Computed properties of Mg2CoRhNi4C2 (I4/mmm)

Mg2CoRhNi4C2 was built from MgCoNi2C (P4/mmm; itself made from MgCNi3 by substitution) by replacing 50% of the Co by Rh in an ordered pattern.

We optimised the atoms and lattice with plane-wave PBEsol, keeping the symmetry. For comparison we relaxed it with the machine-learned potential PET-OMat-S.

Computing times, on virtual CPUs of a shared Intel Xeon (Granite Rapids) server
Method | k-points | One run
PBEsol | 7×7×7 | 62 s on 1 CPU
PET-OMat-S | n/a | under 1 s on 1 CPU
One run is the wall time to compute the 10-atom cell from scratch, at fixed geometry with those k-points, plus any analysis of its bands, orbitals and charges, which differs between methods.

The density of states is a broadened average over interpolated bands, and can be 20% or more from the value at the Fermi level itself. The properties listed below are for a state with no moment on Co or Ni. The formation energy's elemental references include diamond-cubic C.

The crystal is tetragonal (I4/mmm). Its primitive cell in POSCAR format:
Mg2CoRhNi4C2
1.0
3.7939 3.8353 0
0 3.8353 -3.7939
0 3.8353 3.7939
C Mg Rh Co Ni
2 2 1 1 4
Direct
0.5 0.2608 0.7608
0.5 0.7392 0.2392
0 0 0
0 0.5 0.5
0.5 0 0.5
0.5 0.5 0
0.5 0 0
0.5 0.5 0.5
0 0.5 0
0 0 0.5

Formation energy (eV/atom): PBEsol gives −0.182, PET-OMat-S gives −0.180
Volume per atom (Å³): PBEsol gives 11.04, PET-OMat-S gives 11.39
Bulk modulus (GPa): PBEsol gives 203, PET-OMat-S gives 180
Density of states within 0.4 eV of E_F (states/eV per atom): PBEsol gives 0.61
Shear modulus (GPa): PBEsol gives 87, PET-OMat-S gives 75

It has no band gap in PBEsol.

At 0 K, PBEsol finds no imaginary vibration at the zone centre. Its PBEsol energy of mixing from MgCoNi2C and MgRhNi2C in the P4/mmm structure is +3 meV/atom.